Relaxed structures: Cs4Cu2SbBi

In Cs4Cu2SbBi, one Cu atom in 8 was replaced by Mg, Zn or Hg. All runs used one cell of 32 atoms, in which the atoms and the lattice relaxed.

Cs4Cu2SbBi (Amm2), relaxed in r2SCAN:
{"group": "Amm2", "cell": {"a": 7.08, "b": 11.869, "c": 7.917}, "sites": [["Bi", "2a", 0, 0, 0.5524], ["Cs", "4d", 0, 0.1616, 0.0095], ["Cs", "4e", 0.5, 0.1648, 0.6542], ["Cu", "4c", 0.2599, 0, 0.3243], ["Sb", "2b", 0.5, 0, 0.0948]]}

Cs4Cu2SbBi (Amm2), relaxed in PBEsol:
{"group": "Amm2", "cell": {"a": 6.885, "b": 11.669, "c": 7.826}, "sites": [["Bi", "2a", 0, 0, 0.5543], ["Cs", "4d", 0, 0.1614, 0.011], ["Cs", "4e", 0.5, 0.1658, 0.6551], ["Cu", "4c", 0.2685, 0, 0.326], ["Sb", "2b", 0.5, 0, 0.0846]]}

Cs4Cu2SbBi (Amm2), relaxed in r2SCAN+rVV10:
{"group": "Amm2", "cell": {"a": 6.948, "b": 11.719, "c": 7.837}, "sites": [["Bi", "2a", 0, 0, 0.5564], ["Cs", "4d", 0, 0.1626, 0.0079], ["Cs", "4e", 0.5, 0.166, 0.6552], ["Cu", "4c", 0.2623, 0, 0.3254], ["Sb", "2b", 0.5, 0, 0.0897]]}

Mg substituting for Cu in Cs4Cu2SbBi (Amm2), 1 in 8, relaxed in r2SCAN:
32
Lattice="6.8633 0 8.1729 6.9108 0 -8.214 0 11.8756 0" pbc="T T T"
Bi 7.026 0 -4.991
Cs 6.929 4.008 -4.179
Cs 6.929 7.868 -4.179
Cu 5.666 0 -2.774
Mg 8.647 0 -2.73
Cu 11.522 0 -2.633
Cs 3.482 3.983 -1.481
Cs 3.482 7.893 -1.481
Cs 10.295 3.999 -1.182
Cs 10.295 7.877 -1.182
Sb 3.738 0 -1.141
Sb 10.205 0 -0.49
Bi 6.691 5.938 -0.352
Cs 6.852 1.987 0.286
Cs 6.852 9.889 0.286
Cu 8.54 5.938 1.439
Cu 12.079 5.938 1.404
Cu 2.092 5.938 1.453
Cu 4.805 5.938 1.46
Cs 3.457 2.093 2.422
Cs 3.457 9.783 2.422
Cs 10.336 1.944 2.932
Cs 10.336 9.931 2.932
Sb 10.321 5.938 3.177
Sb 3.441 5.938 3.563
Bi 6.604 0 3.886
Cs 6.835 4.04 4.103
Cs 6.835 7.835 4.103
Cu 8.646 0 5.478
Bi 7.046 5.938 7.847
Cs 6.86 1.922 7.93
Cs 6.86 9.954 7.93

Mg substituting for Cu in Cs4Cu2SbBi (Amm2), 1 in 8, relaxed in PBEsol:
32
Lattice="6.7005 0 8.0799 6.7244 0 -8.1017 0 11.6679 0" pbc="T T T"
Bi 6.792 0 -4.936
Cs 6.735 3.938 -4.122
Cs 6.735 7.73 -4.122
Cu 5.447 0 -2.725
Mg 8.41 0 -2.68
Cu 11.286 0 -2.584
Cs 3.398 3.91 -1.421
Cs 3.398 7.758 -1.421
Cs 10.044 3.917 -1.216
Cs 10.044 7.751 -1.216
Sb 3.612 0 -1.019
Sb 9.98 0 -0.454
Bi 6.595 5.834 -0.372
Cs 6.678 1.962 0.259
Cs 6.678 9.706 0.259
Cu 2.02 5.834 1.412
Cu 4.716 5.834 1.424
Cu 8.428 5.834 1.429
Cu 11.671 5.834 1.404
Cs 3.379 2.057 2.435
Cs 3.379 9.611 2.435
Cs 10.048 1.933 2.871
Cs 10.048 9.735 2.871
Sb 10.059 5.834 3.29
Sb 3.356 5.834 3.515
Bi 6.476 0 3.77
Cs 6.673 3.966 4.068
Cs 6.673 7.702 4.068
Cu 8.447 0 5.425
Bi 6.814 5.834 7.73
Cs 6.72 1.895 7.868
Cs 6.72 9.773 7.868

Mg substituting for Cu in Cs4Cu2SbBi (Amm2), 1 in 8, relaxed in r2SCAN+rVV10:
32
Lattice="6.7489 0 8.1005 6.785 0 -8.1323 0 11.7159 0" pbc="T T T"
Bi 6.88 0 -4.963
Cs 6.795 3.943 -4.109
Cs 6.795 7.773 -4.109
Cu 5.549 0 -2.736
Mg 8.478 0 -2.693
Cu 11.342 0 -2.609
Cs 3.418 3.912 -1.472
Cs 3.418 7.804 -1.472
Cs 10.125 3.932 -1.187
Cs 10.125 7.784 -1.187
Sb 3.661 0 -1.074
Sb 10.046 0 -0.465
Bi 6.596 5.858 -0.395
Cs 6.737 1.98 0.303
Cs 6.737 9.736 0.303
Cu 2.052 5.858 1.431
Cu 4.741 5.858 1.434
Cu 8.401 5.858 1.427
Cu 11.847 5.858 1.405
Cs 3.395 2.081 2.391
Cs 3.395 9.635 2.391
Cs 10.143 1.933 2.89
Cs 10.143 9.783 2.89
Sb 10.131 5.858 3.205
Sb 3.388 5.858 3.541
Bi 6.506 0 3.804
Cs 6.724 3.971 4.098
Cs 6.724 7.745 4.098
Cu 8.504 0 5.429
Bi 6.91 5.858 7.75
Cs 6.762 1.905 7.874
Cs 6.762 9.811 7.874

Zn substituting for Cu in Cs4Cu2SbBi (Amm2), 1 in 8, spin-polarized, relaxed in r2SCAN:
32
Lattice="7.0383 0 7.9963 7.0572 0 -8.0126 0 11.8684 0" pbc="T T T"
Bi 7.225 0 -4.317
Cs 7.082 4.027 -4.107
Cs 7.082 7.842 -4.107
Zn 9.438 0 -2.773
Cu 5.309 0 -2.612
Cs 3.516 3.975 -1.394
Cs 3.516 7.893 -1.394
Cs 10.582 3.967 -1.145
Cs 10.582 7.902 -1.145
Sb 3.51 0 -0.907
Sb 10.578 0 -0.413
Bi 6.852 5.934 -0.374
Cs 7.06 1.906 -0.061
Cs 7.06 9.963 -0.061
Cu 2.087 5.934 1.415
Cu 4.952 5.934 1.412
Cu 8.751 5.934 1.364
Cu 12.371 5.934 1.362
Cs 3.572 2.047 2.466
Cs 3.572 9.821 2.466
Cs 10.524 1.939 2.916
Cs 10.524 9.929 2.916
Sb 10.561 5.934 3.074
Sb 3.519 5.934 3.453
Bi 6.819 0 3.683
Cs 7.001 4.024 3.928
Cs 7.001 7.845 3.928
Cu 4.833 0 5.391
Cu 8.744 0 5.374
Bi 7.216 5.934 7.639
Cs 7.018 1.9 7.922
Cs 7.018 9.969 7.922

Zn substituting for Cu in Cs4Cu2SbBi (Amm2), 1 in 8, spin-polarized, relaxed in PBEsol:
32
Lattice="6.8884 0 7.8829 6.9085 0 -7.9005 0 11.671 0" pbc="T T T"
Bi 7.059 0 -4.33
Cs 6.929 3.96 -4.049
Cs 6.929 7.711 -4.049
Zn 9.198 0 -2.724
Cu 5.187 0 -2.59
Cs 3.442 3.901 -1.375
Cs 3.442 7.77 -1.375
Cs 10.359 3.903 -1.121
Cs 10.359 7.768 -1.121
Sb 3.445 0 -0.846
Sb 10.371 0 -0.404
Bi 6.702 5.836 -0.394
Cs 6.903 1.881 -0.06
Cs 6.903 9.79 -0.06
Cu 12.098 5.836 1.35
Cu 2.079 5.836 1.387
Cu 4.81 5.836 1.385
Cu 8.575 5.836 1.351
Cs 3.489 2.03 2.451
Cs 3.489 9.641 2.451
Cs 10.298 1.92 2.861
Cs 10.298 9.751 2.861
Sb 10.337 5.836 3.091
Sb 3.444 5.836 3.462
Bi 6.686 0 3.574
Cs 6.853 3.957 3.874
Cs 6.853 7.714 3.874
Cu 4.756 0 5.306
Cu 8.576 0 5.293
Bi 7.066 5.836 7.506
Cs 6.881 1.873 7.802
Cs 6.881 9.798 7.802

Zn substituting for Cu in Cs4Cu2SbBi (Amm2), 1 in 8, spin-polarized, relaxed in r2SCAN+rVV10:
32
Lattice="6.9085 0 7.9224 6.9256 0 -7.9374 0 11.7094 0" pbc="T T T"
Bi 7.074 0 -4.321
Cs 6.945 3.962 -4.043
Cs 6.945 7.748 -4.043
Zn 9.251 0 -2.754
Cu 5.198 0 -2.59
Cs 3.45 3.9 -1.406
Cs 3.45 7.809 -1.406
Cs 10.386 3.903 -1.14
Cs 10.386 7.807 -1.14
Sb 3.442 0 -0.856
Sb 10.386 0 -0.405
Bi 6.722 5.855 -0.405
Cs 6.924 1.892 -0.037
Cs 6.924 9.818 -0.037
Cu 2.071 5.855 1.391
Cu 4.84 5.855 1.388
Cu 8.585 5.855 1.352
Cu 12.142 5.855 1.352
Cs 3.5 2.041 2.433
Cs 3.5 9.669 2.433
Cs 10.332 1.927 2.872
Cs 10.332 9.783 2.872
Sb 10.364 5.855 3.082
Sb 3.454 5.855 3.458
Bi 6.71 0 3.595
Cs 6.875 3.956 3.917
Cs 6.875 7.753 3.917
Cu 4.77 0 5.333
Cu 8.588 0 5.322
Bi 7.086 5.855 7.536
Cs 6.897 1.888 7.882
Cs 6.897 9.821 7.882

Hg substituting for Cu in Cs4Cu2SbBi (Amm2), 1 in 8, relaxed in r2SCAN:
32
Lattice="7.0581 0 8.0732 7.0314 0 -8.0499 0 11.8648 0" pbc="T T T"
Bi 6.989 0 -4.651
Cs 7.043 4.01 -4.136
Cs 7.043 7.854 -4.136
Hg 9.356 0 -2.836
Cu 5.318 0 -2.71
Cs 3.516 3.979 -1.422
Cs 3.516 7.886 -1.422
Cs 10.619 3.961 -1.065
Cs 10.619 7.904 -1.065
Sb 3.549 0 -0.966
Sb 10.751 0 -0.254
Bi 6.823 5.932 -0.329
Cs 7.081 1.911 -0.061
Cs 7.081 9.954 -0.061
Cu 8.719 5.932 1.412
Cu 12.387 5.932 1.424
Cu 2.134 5.932 1.456
Cu 4.923 5.932 1.462
Cs 3.562 2.066 2.464
Cs 3.562 9.798 2.464
Cs 10.436 1.962 2.987
Cs 10.436 9.903 2.987
Sb 10.547 5.932 3.108
Sb 3.521 5.932 3.531
Bi 6.796 0 3.733
Cs 6.993 4.024 4.018
Cs 6.993 7.84 4.018
Cu 8.737 0 5.44
Cu 4.993 0 5.609
Bi 7.278 5.932 7.757
Cs 7.093 1.911 8.008
Cs 7.093 9.954 8.008

Hg substituting for Cu in Cs4Cu2SbBi (Amm2), 1 in 8, relaxed in PBEsol:
32
Lattice="6.8962 0 7.9442 6.8883 0 -7.9372 0 11.6604 0" pbc="T T T"
Bi 6.829 0 -4.639
Cs 6.893 3.938 -4.083
Cs 6.893 7.722 -4.083
Hg 9.112 0 -2.782
Cu 5.197 0 -2.676
Cs 3.44 3.902 -1.391
Cs 3.44 7.758 -1.391
Cs 10.386 3.891 -1.073
Cs 10.386 7.77 -1.073
Sb 3.485 0 -0.895
Bi 6.691 5.83 -0.37
Sb 10.527 0 -0.256
Cs 6.917 1.885 -0.053
Cs 6.917 9.776 -0.053
Cu 2.091 5.83 1.417
Cu 4.81 5.83 1.42
Cu 8.554 5.83 1.386
Cu 12.09 5.83 1.393
Cs 3.479 2.032 2.446
Cs 3.479 9.628 2.446
Cs 10.212 1.937 2.915
Cs 10.212 9.723 2.915
Sb 10.318 5.83 3.125
Sb 3.444 5.83 3.501
Bi 6.663 0 3.62
Cs 6.843 3.953 3.949
Cs 6.843 7.708 3.949
Cu 8.567 0 5.347
Cu 4.895 0 5.501
Bi 7.089 5.83 7.593
Cs 6.936 1.88 7.871
Cs 6.936 9.78 7.871

Hg substituting for Cu in Cs4Cu2SbBi (Amm2), 1 in 8, relaxed in r2SCAN+rVV10:
32
Lattice="6.9255 0 7.987 6.905 0 -7.969 0 11.7036 0" pbc="T T T"
Bi 6.853 0 -4.662
Cs 6.911 3.941 -4.066
Cs 6.911 7.763 -4.066
Hg 9.156 0 -2.799
Cu 5.239 0 -2.687
Cs 3.456 3.907 -1.422
Cs 3.456 7.796 -1.422
Cs 10.42 3.893 -1.075
Cs 10.42 7.811 -1.075
Sb 3.491 0 -0.934
Bi 6.712 5.852 -0.369
Sb 10.562 0 -0.236
Cs 6.951 1.894 -0.029
Cs 6.951 9.81 -0.029
Cu 2.094 5.852 1.428
Cu 4.836 5.852 1.434
Cu 8.567 5.852 1.398
Cu 12.15 5.852 1.407
Cs 3.478 2.051 2.426
Cs 3.478 9.652 2.426
Cs 10.242 1.95 2.948
Cs 10.242 9.754 2.948
Sb 10.354 5.852 3.122
Sb 3.457 5.852 3.512
Bi 6.666 0 3.641
Cs 6.867 3.957 4
Cs 6.867 7.747 4
Cu 8.569 0 5.374
Cu 4.912 0 5.543
Bi 7.129 5.852 7.635
Cs 6.973 1.902 7.927
Cs 6.973 9.802 7.927
